Relaxed structures: C52H46O4

In C52H46O4, every O atom was replaced by S, Se or Te. Each began in the structure of C52H46O4, and the atoms and the lattice relaxed within its symmetry.

C52H46O4 (P-1), relaxed in LDA (CP2K):
{"group": "P-1", "cell": {"a": 8.514, "b": 8.869, "c": 11.51, "alpha": 90.8, "beta": 92.38, "gamma": 97.79}, "sites": [["C", "2i", 0.0157, 0.2391, 0.9454], ["C", "2i", 0.0354, 0.403, 0.5888], ["C", "2i", 0.0785, 0.3497, 0.0272], ["C", "2i", 0.0818, 0.0545, 0.3729], ["C", "2i", 0.0963, 0.1519, 0.2641], ["C", "2i", 0.1052, 0.5333, 0.4094], ["C", "2i", 0.1148, 0.176, 0.8719], ["C", "2i", 0.141, 0.4338, 0.5007], ["C", "2i", 0.2143, 0.5663, 0.3209], ["C", "2i", 0.2255, 0.9716, 0.3716], ["C", "2i", 0.2275, 0.0929, 0.1979], ["C", "2i", 0.2404, 0.3977, 0.0334], ["C", "2i", 0.2776, 0.2218, 0.8795], ["C", "2i", 0.2786, 0.7468, 0.6797], ["C", "2i", 0.2798, 0.6647, 0.7812], ["C", "2i", 0.287, 0.3705, 0.4994], ["C", "2i", 0.3135, 0.9043, 0.684], ["C", "2i", 0.3156, 0.7416, 0.8869], ["C", "2i", 0.3271, 0.2835, 0.5943], ["C", "2i", 0.3398, 0.3342, 0.9598], ["C", "2i", 0.3474, 0.9815, 0.7897], ["C", "2i", 0.3487, 0.8988, 0.8914], ["C", "2i", 0.3514, 0.5021, 0.3213], ["C", "2i", 0.3551, 0.2198, 0.684], ["C", "2i", 0.3853, 0.1538, 0.7967], ["C", "2i", 0.3872, 0.4032, 0.4096], ["H", "2i", 0.0006, 0.3977, 0.0864], ["H", "2i", 0.0163, 0.8588, 0.7877], ["H", "2i", 0.0278, 0.0275, 0.6324], ["H", "2i", 0.0642, 0.328, 0.659], ["H", "2i", 0.0648, 0.0888, 0.808], ["H", "2i", 0.0787, 0.1229, 0.453], ["H", "2i", 0.1119, 0.7994, 0.061], ["H", "2i", 0.1277, 0.2733, 0.286], ["H", "2i", 0.1873, 0.6447, 0.2526], ["H", "2i", 0.1984, 0.0705, 0.1046], ["H", "2i", 0.2101, 0.8585, 0.4112], ["H", "2i", 0.2474, 0.6876, 0.5963], ["H", "2i", 0.2525, 0.5405, 0.7785], ["H", "2i", 0.2904, 0.4848, 0.0975], ["H", "2i", 0.3121, 0.97, 0.6045], ["H", "2i", 0.3162, 0.6788, 0.9677], ["H", "2i", 0.3314, 0.0412, 0.4128], ["H", "2i", 0.3402, 0.1708, 0.2069], ["H", "2i", 0.3759, 0.9577, 0.9753], ["H", "2i", 0.3832, 0.8626, 0.2044], ["H", "2i", 0.4361, 0.5302, 0.2537], ["H", "2i", 0.4676, 0.3695, 0.9651], ["H", "2i", 0.4976, 0.3535, 0.4085], ["O", "2i", 0.2489, 0.9503, 0.2505], ["O", "2i", 0.4562, 0.8014, 0.162]]}

C52H46S4 (P-1), relaxed in HSE06+D3 (VASP):
{"group": "P-1", "cell": {"a": 8.957, "b": 9.853, "c": 12.421, "alpha": 93.18, "beta": 93.42, "gamma": 97.84}, "sites": [["C", "2i", 0.0041, 0.821, 0.5957], ["C", "2i", 0.0144, 0.3204, 0.7996], ["C", "2i", 0.0586, 0.6808, 0.3026], ["C", "2i", 0.0638, 0.0491, 0.3767], ["C", "2i", 0.0718, 0.6884, 0.1108], ["C", "2i", 0.0996, 0.1892, 0.2143], ["C", "2i", 0.1513, 0.07, 0.275], ["C", "2i", 0.1869, 0.337, 0.8137], ["C", "2i", 0.201, 0.1042, 0.8833], ["C", "2i", 0.2149, 0.6923, 0.3155], ["C", "2i", 0.2279, 0.7, 0.1239], ["C", "2i", 0.2454, 0.2455, 0.898], ["C", "2i", 0.253, 0.3061, 0.7123], ["C", "2i", 0.2535, 0.016, 0.9548], ["C", "2i", 0.3004, 0.7026, 0.2262], ["C", "2i", 0.3109, 0.2816, 0.6294], ["C", "2i", 0.3455, 0.296, 0.9854], ["C", "2i", 0.3528, 0.0672, 0.0424], ["C", "2i", 0.386, 0.2538, 0.535], ["C", "2i", 0.3991, 0.2072, 0.0569], ["C", "2i", 0.4067, 0.3497, 0.459], ["C", "2i", 0.4191, 0.0217, 0.5908], ["C", "2i", 0.4435, 0.1253, 0.5196], ["C", "2i", 0.4491, 0.7911, 0.6463], ["C", "2i", 0.4733, 0.8967, 0.5733], ["C", "2i", 0.491, 0.328, 0.3688], ["H", "2i", 0.0075, 0.3269, 0.6274], ["H", "2i", 0.0167, 0.6847, 0.0303], ["H", "2i", 0.0271, 0.037, 0.6376], ["H", "2i", 0.0706, 0.1618, 0.1287], ["H", "2i", 0.0796, 0.259, 0.4453], ["H", "2i", 0.1007, 0.8379, 0.5462], ["H", "2i", 0.1252, 0.0624, 0.8147], ["H", "2i", 0.1359, 0.9757, 0.2229], ["H", "2i", 0.1374, 0.0248, 0.444], ["H", "2i", 0.1726, 0.5699, 0.7801], ["H", "2i", 0.1869, 0.2786, 0.2208], ["H", "2i", 0.2177, 0.9065, 0.9413], ["H", "2i", 0.2698, 0.6944, 0.3959], ["H", "2i", 0.272, 0.0939, 0.2966], ["H", "2i", 0.294, 0.7062, 0.0537], ["H", "2i", 0.3564, 0.038, 0.6613], ["H", "2i", 0.3596, 0.4446, 0.47], ["H", "2i", 0.3828, 0.4052, 0.9997], ["H", "2i", 0.383, 0.8083, 0.7149], ["H", "2i", 0.3939, 0.9982, 0.0984], ["H", "2i", 0.4225, 0.7124, 0.2356], ["H", "2i", 0.4767, 0.2494, 0.1244], ["H", "2i", 0.4908, 0.5925, 0.6878], ["S", "2i", 0.0662, 0.7665, 0.7243], ["S", "2i", 0.2568, 0.5182, 0.8567]]}

C52H46S4 (P-1), relaxed in rVV10 (our DFT code):
{"group": "P-1", "cell": {"a": 8.894, "b": 9.772, "c": 12.348, "alpha": 93.18, "beta": 93.89, "gamma": 98.9}, "sites": [["C", "2i", 0.0037, 0.8223, 0.5929], ["C", "2i", 0.0113, 0.3204, 0.8005], ["C", "2i", 0.0631, 0.0462, 0.3777], ["C", "2i", 0.0633, 0.6786, 0.3033], ["C", "2i", 0.076, 0.6896, 0.1089], ["C", "2i", 0.103, 0.191, 0.2137], ["C", "2i", 0.152, 0.0683, 0.2746], ["C", "2i", 0.1864, 0.3362, 0.8151], ["C", "2i", 0.1992, 0.0993, 0.8843], ["C", "2i", 0.2223, 0.6898, 0.3168], ["C", "2i", 0.2349, 0.7011, 0.1226], ["C", "2i", 0.2452, 0.2435, 0.9005], ["C", "2i", 0.2522, 0.0094, 0.9565], ["C", "2i", 0.2523, 0.307, 0.7128], ["C", "2i", 0.3089, 0.7019, 0.2264], ["C", "2i", 0.3095, 0.284, 0.6281], ["C", "2i", 0.3475, 0.2954, 0.9898], ["C", "2i", 0.3538, 0.062, 0.046], ["C", "2i", 0.3846, 0.2563, 0.5333], ["C", "2i", 0.4017, 0.2049, 0.0618], ["C", "2i", 0.4051, 0.3532, 0.4551], ["C", "2i", 0.4176, 0.0216, 0.5913], ["C", "2i", 0.4429, 0.1266, 0.5189], ["C", "2i", 0.4476, 0.7885, 0.6491], ["C", "2i", 0.4723, 0.8952, 0.5748], ["C", "2i", 0.4912, 0.3318, 0.3648], ["H", "2i", 0.0035, 0.3305, 0.626], ["H", "2i", 0.0196, 0.6868, 0.0274], ["H", "2i", 0.0307, 0.0418, 0.6374], ["H", "2i", 0.0721, 0.1642, 0.1268], ["H", "2i", 0.0821, 0.259, 0.4501], ["H", "2i", 0.1029, 0.8407, 0.5445], ["H", "2i", 0.1229, 0.0565, 0.8139], ["H", "2i", 0.1329, 0.9728, 0.221], ["H", "2i", 0.1381, 0.0215, 0.4458], ["H", "2i", 0.176, 0.5738, 0.7809], ["H", "2i", 0.1934, 0.2819, 0.2217], ["H", "2i", 0.2154, 0.8978, 0.9415], ["H", "2i", 0.275, 0.0916, 0.2969], ["H", "2i", 0.2782, 0.6901, 0.3982], ["H", "2i", 0.3016, 0.7084, 0.0518], ["H", "2i", 0.3542, 0.0377, 0.6624], ["H", "2i", 0.3569, 0.4485, 0.465], ["H", "2i", 0.3801, 0.8057, 0.7177], ["H", "2i", 0.3859, 0.4066, 0.0054], ["H", "2i", 0.3954, 0.9918, 0.1023], ["H", "2i", 0.4329, 0.7113, 0.2364], ["H", "2i", 0.4811, 0.2482, 0.1306], ["H", "2i", 0.4902, 0.588, 0.693], ["S", "2i", 0.0659, 0.7629, 0.7239], ["S", "2i", 0.2625, 0.5241, 0.8602]]}

C52H46S4 (P-1), relaxed in r2SCAN+D3(BJ) (our DFT code):
{"group": "P-1", "cell": {"a": 8.916, "b": 9.766, "c": 12.316, "alpha": 93.32, "beta": 93.63, "gamma": 98.82}, "sites": [["C", "2i", 0.0026, 0.8211, 0.5929], ["C", "2i", 0.0121, 0.3183, 0.7999], ["C", "2i", 0.0617, 0.6816, 0.3034], ["C", "2i", 0.0633, 0.0476, 0.3786], ["C", "2i", 0.0744, 0.6919, 0.1096], ["C", "2i", 0.1011, 0.1891, 0.2143], ["C", "2i", 0.152, 0.0691, 0.2761], ["C", "2i", 0.1859, 0.3356, 0.8142], ["C", "2i", 0.1982, 0.1004, 0.8833], ["C", "2i", 0.2192, 0.6939, 0.3165], ["C", "2i", 0.2319, 0.7043, 0.123], ["C", "2i", 0.2442, 0.2437, 0.8994], ["C", "2i", 0.2504, 0.011, 0.9551], ["C", "2i", 0.2515, 0.3055, 0.7121], ["C", "2i", 0.3052, 0.706, 0.2264], ["C", "2i", 0.3091, 0.282, 0.628], ["C", "2i", 0.3452, 0.2954, 0.9882], ["C", "2i", 0.3509, 0.0633, 0.044], ["C", "2i", 0.3847, 0.2546, 0.5336], ["C", "2i", 0.3984, 0.2054, 0.0598], ["C", "2i", 0.4056, 0.3512, 0.4561], ["C", "2i", 0.4173, 0.0211, 0.5909], ["C", "2i", 0.4427, 0.1256, 0.5189], ["C", "2i", 0.4476, 0.7895, 0.6482], ["C", "2i", 0.4723, 0.8957, 0.5743], ["C", "2i", 0.4915, 0.3301, 0.366], ["H", "2i", 0.0049, 0.3276, 0.6262], ["H", "2i", 0.0183, 0.6885, 0.0286], ["H", "2i", 0.0296, 0.0397, 0.6364], ["H", "2i", 0.0705, 0.1604, 0.128], ["H", "2i", 0.0828, 0.2603, 0.4484], ["H", "2i", 0.0998, 0.8384, 0.5433], ["H", "2i", 0.1223, 0.0581, 0.8133], ["H", "2i", 0.1355, 0.9735, 0.2235], ["H", "2i", 0.137, 0.0234, 0.4466], ["H", "2i", 0.1741, 0.5717, 0.7803], ["H", "2i", 0.1896, 0.28, 0.2208], ["H", "2i", 0.2136, 0.9002, 0.9404], ["H", "2i", 0.2735, 0.0947, 0.2985], ["H", "2i", 0.2747, 0.6947, 0.3976], ["H", "2i", 0.2981, 0.7117, 0.0523], ["H", "2i", 0.3534, 0.0369, 0.6614], ["H", "2i", 0.3579, 0.4461, 0.4664], ["H", "2i", 0.3806, 0.8066, 0.7167], ["H", "2i", 0.3831, 0.406, 0.0036], ["H", "2i", 0.3918, 0.9936, 0.1], ["H", "2i", 0.428, 0.7162, 0.236], ["H", "2i", 0.4765, 0.2483, 0.1284], ["H", "2i", 0.4901, 0.5901, 0.6915], ["S", "2i", 0.0659, 0.7657, 0.7234], ["S", "2i", 0.259, 0.5214, 0.8587]]}

C52H46S4 (P-1), relaxed in r2SCAN+rVV10 (our DFT code):
{"group": "P-1", "cell": {"a": 8.889, "b": 9.768, "c": 12.316, "alpha": 93.25, "beta": 93.8, "gamma": 98.88}, "sites": [["C", "2i", 0.0034, 0.822, 0.5934], ["C", "2i", 0.0118, 0.3179, 0.8003], ["C", "2i", 0.0623, 0.6832, 0.3032], ["C", "2i", 0.063, 0.0466, 0.3785], ["C", "2i", 0.0747, 0.6911, 0.1092], ["C", "2i", 0.1018, 0.189, 0.2145], ["C", "2i", 0.1515, 0.0679, 0.2757], ["C", "2i", 0.1862, 0.3352, 0.8148], ["C", "2i", 0.1987, 0.1003, 0.8841], ["C", "2i", 0.2205, 0.6956, 0.3166], ["C", "2i", 0.2328, 0.7037, 0.1229], ["C", "2i", 0.2448, 0.2437, 0.9002], ["C", "2i", 0.2508, 0.0111, 0.9564], ["C", "2i", 0.2517, 0.3049, 0.7127], ["C", "2i", 0.3066, 0.7066, 0.2265], ["C", "2i", 0.3089, 0.2814, 0.6285], ["C", "2i", 0.3461, 0.2957, 0.9892], ["C", "2i", 0.3516, 0.0636, 0.0456], ["C", "2i", 0.3843, 0.2543, 0.5338], ["C", "2i", 0.3994, 0.2058, 0.0611], ["C", "2i", 0.405, 0.3513, 0.4566], ["C", "2i", 0.4175, 0.0208, 0.591], ["C", "2i", 0.4426, 0.1255, 0.5191], ["C", "2i", 0.448, 0.789, 0.648], ["C", "2i", 0.4725, 0.8955, 0.5742], ["C", "2i", 0.4908, 0.3305, 0.3663], ["H", "2i", 0.0043, 0.3251, 0.6262], ["H", "2i", 0.0181, 0.6865, 0.028], ["H", "2i", 0.0303, 0.041, 0.6363], ["H", "2i", 0.0722, 0.1618, 0.1277], ["H", "2i", 0.0824, 0.2594, 0.4483], ["H", "2i", 0.1015, 0.8397, 0.5442], ["H", "2i", 0.1226, 0.0577, 0.8139], ["H", "2i", 0.1333, 0.9725, 0.2227], ["H", "2i", 0.1376, 0.0229, 0.4466], ["H", "2i", 0.1735, 0.5708, 0.7801], ["H", "2i", 0.1912, 0.2799, 0.2224], ["H", "2i", 0.2138, 0.9001, 0.9419], ["H", "2i", 0.2738, 0.0919, 0.2979], ["H", "2i", 0.2764, 0.6974, 0.3979], ["H", "2i", 0.2993, 0.7104, 0.0521], ["H", "2i", 0.3537, 0.0363, 0.6618], ["H", "2i", 0.3571, 0.4462, 0.467], ["H", "2i", 0.3812, 0.806, 0.7167], ["H", "2i", 0.3842, 0.4064, 0.0045], ["H", "2i", 0.3925, 0.994, 0.1021], ["H", "2i", 0.4301, 0.7169, 0.2363], ["H", "2i", 0.4778, 0.249, 0.13], ["H", "2i", 0.4911, 0.5894, 0.6912], ["S", "2i", 0.0663, 0.7664, 0.7241], ["S", "2i", 0.2598, 0.5211, 0.8585]]}

C52H46S4 (P-1), relaxed in LDA (CP2K):
{"group": "P-1", "cell": {"a": 8.693, "b": 9.524, "c": 12.077, "alpha": 93.43, "beta": 93.57, "gamma": 99.55}, "sites": [["C", "2i", 0.0018, 0.318, 0.7985], ["C", "2i", 0.0052, 0.8216, 0.5939], ["C", "2i", 0.0636, 0.0455, 0.3796], ["C", "2i", 0.074, 0.6884, 0.3068], ["C", "2i", 0.0867, 0.6916, 0.1094], ["C", "2i", 0.1063, 0.1874, 0.2123], ["C", "2i", 0.1567, 0.0668, 0.2768], ["C", "2i", 0.1789, 0.3406, 0.8126], ["C", "2i", 0.1942, 0.1005, 0.8812], ["C", "2i", 0.2356, 0.7062, 0.3206], ["C", "2i", 0.2402, 0.2477, 0.8976], ["C", "2i", 0.2454, 0.3121, 0.7088], ["C", "2i", 0.2483, 0.7097, 0.1233], ["C", "2i", 0.2492, 0.0104, 0.9539], ["C", "2i", 0.304, 0.2886, 0.6223], ["C", "2i", 0.3237, 0.7176, 0.2288], ["C", "2i", 0.3445, 0.3025, 0.9875], ["C", "2i", 0.3525, 0.0657, 0.0442], ["C", "2i", 0.3817, 0.2595, 0.5273], ["C", "2i", 0.4006, 0.2119, 0.0601], ["C", "2i", 0.4073, 0.3573, 0.4478], ["C", "2i", 0.4113, 0.0229, 0.5898], ["C", "2i", 0.4398, 0.7881, 0.6529], ["C", "2i", 0.4404, 0.1279, 0.5153], ["C", "2i", 0.4687, 0.8952, 0.5769], ["C", "2i", 0.4986, 0.3345, 0.3587], ["H", "2i", 0.004, 0.6807, 0.3789], ["H", "2i", 0.028, 0.6828, 0.026], ["H", "2i", 0.0319, 0.0468, 0.6358], ["H", "2i", 0.0781, 0.1571, 0.123], ["H", "2i", 0.0821, 0.2647, 0.4488], ["H", "2i", 0.1074, 0.84, 0.544], ["H", "2i", 0.1155, 0.0548, 0.8093], ["H", "2i", 0.1382, 0.0222, 0.4509], ["H", "2i", 0.1419, 0.9666, 0.2238], ["H", "2i", 0.1551, 0.5838, 0.7834], ["H", "2i", 0.1974, 0.2831, 0.2197], ["H", "2i", 0.2115, 0.8952, 0.939], ["H", "2i", 0.2825, 0.0949, 0.3011], ["H", "2i", 0.2937, 0.7127, 0.4041], ["H", "2i", 0.3171, 0.7164, 0.0506], ["H", "2i", 0.3419, 0.0407, 0.6603], ["H", "2i", 0.3592, 0.4559, 0.4566], ["H", "2i", 0.3667, 0.8064, 0.7211], ["H", "2i", 0.382, 0.4178, 0.0025], ["H", "2i", 0.3947, 0.9942, 0.1018], ["H", "2i", 0.4512, 0.7317, 0.2393], ["H", "2i", 0.4767, 0.5837, 0.7007], ["H", "2i", 0.4819, 0.258, 0.1304], ["S", "2i", 0.0671, 0.7694, 0.728], ["S", "2i", 0.2515, 0.5301, 0.8593]]}

C52H46Se4 (P-1), relaxed in HSE06+D3 (VASP):
{"group": "P-1", "cell": {"a": 9.075, "b": 10.828, "c": 12.04, "alpha": 94.33, "beta": 95.65, "gamma": 97.03}, "sites": [["C", "2i", 0.007, 0.8311, 0.6012], ["C", "2i", 0.0222, 0.2922, 0.8058], ["C", "2i", 0.0557, 0.7207, 0.1008], ["C", "2i", 0.057, 0.0499, 0.3669], ["C", "2i", 0.058, 0.7085, 0.299], ["C", "2i", 0.0846, 0.143, 0.1853], ["C", "2i", 0.1608, 0.076, 0.2771], ["C", "2i", 0.1921, 0.3144, 0.8189], ["C", "2i", 0.2104, 0.7344, 0.1126], ["C", "2i", 0.2129, 0.7216, 0.3105], ["C", "2i", 0.2226, 0.1116, 0.8991], ["C", "2i", 0.256, 0.2866, 0.7155], ["C", "2i", 0.2644, 0.2405, 0.9076], ["C", "2i", 0.2861, 0.038, 0.9746], ["C", "2i", 0.29, 0.7349, 0.2172], ["C", "2i", 0.3176, 0.2617, 0.6338], ["C", "2i", 0.3745, 0.2933, 0.9918], ["C", "2i", 0.3944, 0.0917, 0.0597], ["C", "2i", 0.3983, 0.2365, 0.5413], ["C", "2i", 0.4148, 0.0193, 0.5886], ["C", "2i", 0.4283, 0.8042, 0.6359], ["C", "2i", 0.4326, 0.3281, 0.4713], ["C", "2i", 0.4393, 0.2192, 0.0673], ["C", "2i", 0.4485, 0.1164, 0.5224], ["C", "2i", 0.4638, 0.9033, 0.5685], ["C", "2i", 0.4791, 0.6918, 0.6169], ["H", "2i", 0.0016, 0.302, 0.628], ["H", "2i", 0.005, 0.2821, 0.9816], ["H", "2i", 0.0206, 0.0789, 0.1188], ["H", "2i", 0.0335, 0.0247, 0.6639], ["H", "2i", 0.0746, 0.236, 0.4517], ["H", "2i", 0.1087, 0.8464, 0.5604], ["H", "2i", 0.1179, 0.0183, 0.4401], ["H", "2i", 0.1372, 0.5318, 0.7798], ["H", "2i", 0.1387, 0.069, 0.8327], ["H", "2i", 0.1636, 0.2068, 0.148], ["H", "2i", 0.1958, 0.9898, 0.2417], ["H", "2i", 0.2511, 0.9382, 0.9664], ["H", "2i", 0.2614, 0.1359, 0.3148], ["H", "2i", 0.27, 0.7432, 0.0393], ["H", "2i", 0.2732, 0.7212, 0.3927], ["H", "2i", 0.349, 0.0339, 0.6578], ["H", "2i", 0.3594, 0.8198, 0.7031], ["H", "2i", 0.3915, 0.4172, 0.4852], ["H", "2i", 0.4109, 0.7449, 0.2258], ["H", "2i", 0.4116, 0.3929, 0.0008], ["H", "2i", 0.4435, 0.0344, 0.1193], ["H", "2i", 0.4521, 0.6169, 0.6693], ["H", "2i", 0.4756, 0.7371, 0.8674], ["Se", "2i", 0.0542, 0.7595, 0.7429], ["Se", "2i", 0.2499, 0.4982, 0.8639]]}

C52H46Se4 (P-1), relaxed in rVV10 (our DFT code):
{"group": "P-1", "cell": {"a": 9.008, "b": 10.669, "c": 11.976, "alpha": 94.69, "beta": 96.23, "gamma": 97.72}, "sites": [["C", "2i", 0.0059, 0.8343, 0.5954], ["C", "2i", 0.0163, 0.2943, 0.806], ["C", "2i", 0.0564, 0.0446, 0.3678], ["C", "2i", 0.0641, 0.699, 0.3001], ["C", "2i", 0.0643, 0.7248, 0.1014], ["C", "2i", 0.089, 0.147, 0.187], ["C", "2i", 0.1622, 0.0733, 0.2777], ["C", "2i", 0.1888, 0.315, 0.8208], ["C", "2i", 0.2162, 0.1067, 0.8992], ["C", "2i", 0.2215, 0.7109, 0.3135], ["C", "2i", 0.2217, 0.7372, 0.1152], ["C", "2i", 0.2531, 0.2896, 0.7167], ["C", "2i", 0.2613, 0.2388, 0.9099], ["C", "2i", 0.2797, 0.0301, 0.9745], ["C", "2i", 0.3013, 0.7303, 0.221], ["C", "2i", 0.3147, 0.2659, 0.6333], ["C", "2i", 0.375, 0.2918, 0.9963], ["C", "2i", 0.3914, 0.0842, 0.0619], ["C", "2i", 0.3954, 0.2407, 0.5404], ["C", "2i", 0.4128, 0.0193, 0.5889], ["C", "2i", 0.4276, 0.8004, 0.6376], ["C", "2i", 0.4293, 0.334, 0.4687], ["C", "2i", 0.4397, 0.2149, 0.0716], ["C", "2i", 0.4472, 0.1186, 0.5221], ["C", "2i", 0.4631, 0.9013, 0.5693], ["C", "2i", 0.4809, 0.686, 0.6195], ["H", "2i", 0.0026, 0.6835, 0.3724], ["H", "2i", 0.0036, 0.7281, 0.0182], ["H", "2i", 0.022, 0.0852, 0.1168], ["H", "2i", 0.0372, 0.0311, 0.6651], ["H", "2i", 0.0776, 0.2326, 0.4611], ["H", "2i", 0.1104, 0.8513, 0.5565], ["H", "2i", 0.1183, 0.01, 0.4406], ["H", "2i", 0.1303, 0.0638, 0.8309], ["H", "2i", 0.1448, 0.5411, 0.7797], ["H", "2i", 0.1717, 0.2139, 0.1533], ["H", "2i", 0.1934, 0.9851, 0.2389], ["H", "2i", 0.2421, 0.928, 0.964], ["H", "2i", 0.2665, 0.1316, 0.3184], ["H", "2i", 0.2815, 0.7045, 0.3964], ["H", "2i", 0.2834, 0.7507, 0.0426], ["H", "2i", 0.3458, 0.0339, 0.6584], ["H", "2i", 0.3573, 0.816, 0.7047], ["H", "2i", 0.3868, 0.4243, 0.4817], ["H", "2i", 0.4148, 0.3937, 0.0072], ["H", "2i", 0.424, 0.7389, 0.2308], ["H", "2i", 0.4405, 0.0246, 0.1214], ["H", "2i", 0.4544, 0.6102, 0.6732], ["H", "2i", 0.4728, 0.741, 0.8616], ["Se", "2i", 0.0511, 0.7523, 0.7373], ["Se", "2i", 0.2535, 0.5069, 0.8712]]}

C52H46Se4 (P-1), relaxed in r2SCAN+D3(BJ) (our DFT code):
{"group": "P-1", "cell": {"a": 8.995, "b": 10.807, "c": 11.903, "alpha": 94.52, "beta": 96.35, "gamma": 97.58}, "sites": [["C", "2i", 0.0069, 0.8326, 0.601], ["C", "2i", 0.0189, 0.2895, 0.8072], ["C", "2i", 0.0552, 0.0472, 0.3669], ["C", "2i", 0.0591, 0.7244, 0.0985], ["C", "2i", 0.0629, 0.7106, 0.2993], ["C", "2i", 0.0853, 0.1399, 0.1827], ["C", "2i", 0.1605, 0.0725, 0.2767], ["C", "2i", 0.1908, 0.3128, 0.8212], ["C", "2i", 0.2158, 0.7384, 0.1113], ["C", "2i", 0.2197, 0.7241, 0.3118], ["C", "2i", 0.2213, 0.11, 0.9016], ["C", "2i", 0.2543, 0.2858, 0.717], ["C", "2i", 0.2651, 0.2395, 0.9112], ["C", "2i", 0.2861, 0.0359, 0.9775], ["C", "2i", 0.2971, 0.7383, 0.2178], ["C", "2i", 0.316, 0.2609, 0.6344], ["C", "2i", 0.3786, 0.2928, 0.9967], ["C", "2i", 0.3966, 0.2363, 0.5416], ["C", "2i", 0.3978, 0.09, 0.0641], ["C", "2i", 0.4132, 0.0184, 0.589], ["C", "2i", 0.4274, 0.8029, 0.6364], ["C", "2i", 0.4315, 0.3287, 0.471], ["C", "2i", 0.4447, 0.2182, 0.0725], ["C", "2i", 0.4474, 0.1162, 0.5226], ["C", "2i", 0.4632, 0.9026, 0.5687], ["C", "2i", 0.4793, 0.6905, 0.6173], ["H", "2i", 0.0029, 0.6991, 0.3727], ["H", "2i", 0.0032, 0.2782, 0.9851], ["H", "2i", 0.0189, 0.0761, 0.1148], ["H", "2i", 0.0375, 0.0275, 0.6645], ["H", "2i", 0.0767, 0.2344, 0.4532], ["H", "2i", 0.1103, 0.8475, 0.5612], ["H", "2i", 0.1167, 0.0161, 0.4415], ["H", "2i", 0.135, 0.531, 0.7821], ["H", "2i", 0.1354, 0.0673, 0.8339], ["H", "2i", 0.1666, 0.2032, 0.1461], ["H", "2i", 0.1942, 0.9856, 0.2412], ["H", "2i", 0.2495, 0.9357, 0.9684], ["H", "2i", 0.2628, 0.1325, 0.3161], ["H", "2i", 0.2756, 0.7476, 0.0375], ["H", "2i", 0.2811, 0.723, 0.3952], ["H", "2i", 0.3466, 0.0322, 0.6584], ["H", "2i", 0.3579, 0.8181, 0.7036], ["H", "2i", 0.3903, 0.4177, 0.4851], ["H", "2i", 0.417, 0.3928, 0.0064], ["H", "2i", 0.4194, 0.7482, 0.2269], ["H", "2i", 0.448, 0.0323, 0.1239], ["H", "2i", 0.4524, 0.6155, 0.6702], ["H", "2i", 0.4676, 0.7379, 0.8615], ["Se", "2i", 0.0526, 0.7596, 0.7453], ["Se", "2i", 0.2501, 0.4994, 0.868]]}

C52H46Se4 (P-1), relaxed in r2SCAN+rVV10 (our DFT code):
{"group": "P-1", "cell": {"a": 8.984, "b": 10.794, "c": 11.894, "alpha": 94.42, "beta": 96.41, "gamma": 97.66}, "sites": [["C", "2i", 0.0067, 0.8329, 0.6014], ["C", "2i", 0.0185, 0.2895, 0.8073], ["C", "2i", 0.0559, 0.047, 0.3665], ["C", "2i", 0.0592, 0.7235, 0.0981], ["C", "2i", 0.0636, 0.7118, 0.2995], ["C", "2i", 0.0847, 0.1398, 0.1818], ["C", "2i", 0.1609, 0.0727, 0.2758], ["C", "2i", 0.1905, 0.3131, 0.8211], ["C", "2i", 0.2163, 0.738, 0.1109], ["C", "2i", 0.2208, 0.7258, 0.312], ["C", "2i", 0.222, 0.1101, 0.9015], ["C", "2i", 0.2538, 0.2858, 0.7167], ["C", "2i", 0.2651, 0.24, 0.9113], ["C", "2i", 0.2868, 0.0361, 0.9778], ["C", "2i", 0.298, 0.7392, 0.2176], ["C", "2i", 0.3157, 0.261, 0.6341], ["C", "2i", 0.3782, 0.2937, 0.9972], ["C", "2i", 0.3967, 0.2365, 0.5413], ["C", "2i", 0.3983, 0.0905, 0.0648], ["C", "2i", 0.4133, 0.0184, 0.5892], ["C", "2i", 0.4274, 0.8026, 0.6367], ["C", "2i", 0.4319, 0.3293, 0.4708], ["C", "2i", 0.4445, 0.2191, 0.0733], ["C", "2i", 0.4473, 0.1163, 0.5224], ["C", "2i", 0.4633, 0.9024, 0.569], ["C", "2i", 0.4789, 0.6899, 0.6177], ["H", "2i", 0.0035, 0.2802, 0.9857], ["H", "2i", 0.0037, 0.7009, 0.3732], ["H", "2i", 0.0177, 0.0756, 0.1141], ["H", "2i", 0.0371, 0.0282, 0.6648], ["H", "2i", 0.0772, 0.2345, 0.4529], ["H", "2i", 0.1102, 0.848, 0.5614], ["H", "2i", 0.1178, 0.0159, 0.4413], ["H", "2i", 0.1347, 0.5314, 0.781], ["H", "2i", 0.1364, 0.0672, 0.8333], ["H", "2i", 0.1656, 0.2033, 0.1446], ["H", "2i", 0.1947, 0.9857, 0.2403], ["H", "2i", 0.2508, 0.9356, 0.9686], ["H", "2i", 0.2636, 0.1332, 0.315], ["H", "2i", 0.276, 0.7464, 0.0369], ["H", "2i", 0.2825, 0.7256, 0.3957], ["H", "2i", 0.3467, 0.0322, 0.6588], ["H", "2i", 0.358, 0.8181, 0.7041], ["H", "2i", 0.3908, 0.4184, 0.4849], ["H", "2i", 0.416, 0.394, 0.0072], ["H", "2i", 0.4206, 0.7496, 0.2267], ["H", "2i", 0.4485, 0.0329, 0.1249], ["H", "2i", 0.4517, 0.6146, 0.6706], ["H", "2i", 0.468, 0.7367, 0.8603], ["Se", "2i", 0.0533, 0.7599, 0.746], ["Se", "2i", 0.2499, 0.4998, 0.8674]]}
